Relaxed structures: Sr3CaO4

A uniaxial stress strained Sr3CaO4 along [001]. Positive strain is tensile. The atoms and the rest of the lattice relaxed, so that the only stress is the imposed one.

Sr3CaO4 (Pm-3m), relaxed in LDA (Quantum ESPRESSO):
{"group": "Pm-3m", "cell": {"a": 4.99}, "sites": [["Ca", "1a", 0, 0, 0], ["O", "1b", 0.5, 0.5, 0.5], ["O", "3d", 0, 0, 0.5], ["Sr", "3c", 0, 0.5, 0.5]]}

Sr3CaO4 (Pm-3m), relaxed in mBEEF (VASP):
{"group": "Pm-3m", "cell": {"a": 5.118}, "sites": [["Ca", "1a", 0, 0, 0], ["O", "1b", 0.5, 0.5, 0.5], ["O", "3d", 0, 0, 0.5], ["Sr", "3c", 0, 0.5, 0.5]]}

Sr3CaO4 (Pm-3m), -1% uniaxial strain along [001], relaxed in HSE06 (VASP):
{"group": "P4/mmm", "cell": {"a": 5.098, "c": 5.036}, "sites": [["Ca", "1a", 0, 0, 0], ["O", "1b", 0, 0, 0.5], ["O", "1d", 0.5, 0.5, 0.5], ["O", "2f", 0, 0.5, 0], ["Sr", "1c", 0.5, 0.5, 0], ["Sr", "2e", 0, 0.5, 0.5]]}

Sr3CaO4 (Pm-3m), -1% uniaxial strain along [001], relaxed in PBEsol (VASP):
{"group": "P4/mmm", "cell": {"a": 5.068, "c": 5.007}, "sites": [["Ca", "1a", 0, 0, 0], ["O", "1b", 0, 0, 0.5], ["O", "1d", 0.5, 0.5, 0.5], ["O", "2f", 0, 0.5, 0], ["Sr", "1c", 0.5, 0.5, 0], ["Sr", "2e", 0, 0.5, 0.5]]}

Sr3CaO4 (Pm-3m), -1% uniaxial strain along [001], relaxed in r2SCAN (VASP):
{"group": "P4/mmm", "cell": {"a": 5.102, "c": 5.041}, "sites": [["Ca", "1a", 0, 0, 0], ["O", "1b", 0, 0, 0.5], ["O", "1d", 0.5, 0.5, 0.5], ["O", "2f", 0, 0.5, 0], ["Sr", "1c", 0.5, 0.5, 0], ["Sr", "2e", 0, 0.5, 0.5]]}

Sr3CaO4 (Pm-3m), -1% uniaxial strain along [001], relaxed in mBEEF (VASP):
{"group": "P4/mmm", "cell": {"a": 5.128, "c": 5.067}, "sites": [["Ca", "1a", 0, 0, 0], ["O", "1b", 0, 0, 0.5], ["O", "1d", 0.5, 0.5, 0.5], ["O", "2f", 0, 0.5, 0], ["Sr", "1c", 0.5, 0.5, 0], ["Sr", "2e", 0, 0.5, 0.5]]}

Sr3CaO4 (Pm-3m), -0.5% uniaxial strain along [001], relaxed in HSE06 (VASP):
{"group": "P4/mmm", "cell": {"a": 5.092, "c": 5.061}, "sites": [["Ca", "1a", 0, 0, 0], ["O", "1b", 0, 0, 0.5], ["O", "1d", 0.5, 0.5, 0.5], ["O", "2f", 0, 0.5, 0], ["Sr", "1c", 0.5, 0.5, 0], ["Sr", "2e", 0, 0.5, 0.5]]}

Sr3CaO4 (Pm-3m), -0.5% uniaxial strain along [001], relaxed in PBEsol (VASP):
{"group": "P4/mmm", "cell": {"a": 5.063, "c": 5.033}, "sites": [["Ca", "1a", 0, 0, 0], ["O", "1b", 0, 0, 0.5], ["O", "1d", 0.5, 0.5, 0.5], ["O", "2f", 0, 0.5, 0], ["Sr", "1c", 0.5, 0.5, 0], ["Sr", "2e", 0, 0.5, 0.5]]}

Sr3CaO4 (Pm-3m), -0.5% uniaxial strain along [001], relaxed in r2SCAN (VASP):
{"group": "P4/mmm", "cell": {"a": 5.097, "c": 5.067}, "sites": [["Ca", "1a", 0, 0, 0], ["O", "1b", 0, 0, 0.5], ["O", "1d", 0.5, 0.5, 0.5], ["O", "2f", 0, 0.5, 0], ["Sr", "1c", 0.5, 0.5, 0], ["Sr", "2e", 0, 0.5, 0.5]]}

Sr3CaO4 (Pm-3m), -0.5% uniaxial strain along [001], relaxed in mBEEF (VASP):
{"group": "P4/mmm", "cell": {"a": 5.123, "c": 5.093}, "sites": [["Ca", "1a", 0, 0, 0], ["O", "1b", 0, 0, 0.5], ["O", "1d", 0.5, 0.5, 0.5], ["O", "2f", 0, 0.5, 0], ["Sr", "1c", 0.5, 0.5, 0], ["Sr", "2e", 0, 0.5, 0.5]]}

Sr3CaO4 (Pm-3m), +0.5% uniaxial strain along [001], relaxed in HSE06 (VASP):
{"group": "P4/mmm", "cell": {"a": 5.081, "c": 5.112}, "sites": [["Ca", "1a", 0, 0, 0], ["O", "1b", 0, 0, 0.5], ["O", "1d", 0.5, 0.5, 0.5], ["O", "2f", 0, 0.5, 0], ["Sr", "1c", 0.5, 0.5, 0], ["Sr", "2e", 0, 0.5, 0.5]]}

Sr3CaO4 (Pm-3m), +0.5% uniaxial strain along [001], relaxed in PBEsol (VASP):
{"group": "P4/mmm", "cell": {"a": 5.053, "c": 5.083}, "sites": [["Ca", "1a", 0, 0, 0], ["O", "1b", 0, 0, 0.5], ["O", "1d", 0.5, 0.5, 0.5], ["O", "2f", 0, 0.5, 0], ["Sr", "1c", 0.5, 0.5, 0], ["Sr", "2e", 0, 0.5, 0.5]]}

Sr3CaO4 (Pm-3m), +0.5% uniaxial strain along [001], relaxed in r2SCAN (VASP):
{"group": "P4/mmm", "cell": {"a": 5.087, "c": 5.117}, "sites": [["Ca", "1a", 0, 0, 0], ["O", "1b", 0, 0, 0.5], ["O", "1d", 0.5, 0.5, 0.5], ["O", "2f", 0, 0.5, 0], ["Sr", "1c", 0.5, 0.5, 0], ["Sr", "2e", 0, 0.5, 0.5]]}

Sr3CaO4 (Pm-3m), +0.5% uniaxial strain along [001], relaxed in mBEEF (VASP):
{"group": "P4/mmm", "cell": {"a": 5.112, "c": 5.144}, "sites": [["Ca", "1a", 0, 0, 0], ["O", "1b", 0, 0, 0.5], ["O", "1d", 0.5, 0.5, 0.5], ["O", "2f", 0, 0.5, 0], ["Sr", "1c", 0.5, 0.5, 0], ["Sr", "2e", 0, 0.5, 0.5]]}

Sr3CaO4 (Pm-3m), +1% uniaxial strain along [001], relaxed in HSE06 (VASP):
{"group": "P4/mmm", "cell": {"a": 5.075, "c": 5.138}, "sites": [["Ca", "1a", 0, 0, 0], ["O", "1b", 0, 0, 0.5], ["O", "1d", 0.5, 0.5, 0.5], ["O", "2f", 0, 0.5, 0], ["Sr", "1c", 0.5, 0.5, 0], ["Sr", "2e", 0, 0.5, 0.5]]}

Sr3CaO4 (Pm-3m), +1% uniaxial strain along [001], relaxed in PBEsol (VASP):
{"group": "P4/mmm", "cell": {"a": 5.048, "c": 5.108}, "sites": [["Ca", "1a", 0, 0, 0], ["O", "1b", 0, 0, 0.5], ["O", "1d", 0.5, 0.5, 0.5], ["O", "2f", 0, 0.5, 0], ["Sr", "1c", 0.5, 0.5, 0], ["Sr", "2e", 0, 0.5, 0.5]]}

Sr3CaO4 (Pm-3m), +1% uniaxial strain along [001], relaxed in r2SCAN (VASP):
{"group": "P4/mmm", "cell": {"a": 5.082, "c": 5.143}, "sites": [["Ca", "1a", 0, 0, 0], ["O", "1b", 0, 0, 0.5], ["O", "1d", 0.5, 0.5, 0.5], ["O", "2f", 0, 0.5, 0], ["Sr", "1c", 0.5, 0.5, 0], ["Sr", "2e", 0, 0.5, 0.5]]}

Sr3CaO4 (Pm-3m), +1% uniaxial strain along [001], relaxed in LDA (Quantum ESPRESSO):
{"group": "P4/mmm", "cell": {"a": 4.981, "c": 5.041}, "sites": [["Ca", "1a", 0, 0, 0], ["O", "1b", 0, 0, 0.5], ["O", "1d", 0.5, 0.5, 0.5], ["O", "2f", 0, 0.5, 0], ["Sr", "1c", 0.5, 0.5, 0], ["Sr", "2e", 0, 0.5, 0.5]]}

Sr3CaO4 (Pm-3m), +1% uniaxial strain along [001], relaxed in mBEEF (VASP):
{"group": "P4/mmm", "cell": {"a": 5.108, "c": 5.169}, "sites": [["Ca", "1a", 0, 0, 0], ["O", "1b", 0, 0, 0.5], ["O", "1d", 0.5, 0.5, 0.5], ["O", "2f", 0, 0.5, 0], ["Sr", "1c", 0.5, 0.5, 0], ["Sr", "2e", 0, 0.5, 0.5]]}

Sr3CaO4 (Pm-3m), +1% uniaxial strain along [001], other dimensions held, relaxed in HSE06 (VASP):
{"group": "P4/mmm", "cell": {"a": 5.087, "c": 5.138}, "sites": [["Ca", "1a", 0, 0, 0], ["O", "1b", 0, 0, 0.5], ["O", "1d", 0.5, 0.5, 0.5], ["O", "2f", 0, 0.5, 0], ["Sr", "1c", 0.5, 0.5, 0], ["Sr", "2e", 0, 0.5, 0.5]]}

Sr3CaO4 (Pm-3m), +1% uniaxial strain along [001], other dimensions held, relaxed in PBEsol (VASP):
{"group": "P4/mmm", "cell": {"a": 5.058, "c": 5.108}, "sites": [["Ca", "1a", 0, 0, 0], ["O", "1b", 0, 0, 0.5], ["O", "1d", 0.5, 0.5, 0.5], ["O", "2f", 0, 0.5, 0], ["Sr", "1c", 0.5, 0.5, 0], ["Sr", "2e", 0, 0.5, 0.5]]}

Sr3CaO4 (Pm-3m), +1% uniaxial strain along [001], other dimensions held, relaxed in r2SCAN (VASP):
{"group": "P4/mmm", "cell": {"a": 5.092, "c": 5.143}, "sites": [["Ca", "1a", 0, 0, 0], ["O", "1b", 0, 0, 0.5], ["O", "1d", 0.5, 0.5, 0.5], ["O", "2f", 0, 0.5, 0], ["Sr", "1c", 0.5, 0.5, 0], ["Sr", "2e", 0, 0.5, 0.5]]}

Sr3CaO4 (Pm-3m), +1% uniaxial strain along [001], other dimensions held, relaxed in mBEEF (VASP):
{"group": "P4/mmm", "cell": {"a": 5.118, "c": 5.169}, "sites": [["Ca", "1a", 0, 0, 0], ["O", "1b", 0, 0, 0.5], ["O", "1d", 0.5, 0.5, 0.5], ["O", "2f", 0, 0.5, 0], ["Sr", "1c", 0.5, 0.5, 0], ["Sr", "2e", 0, 0.5, 0.5]]}
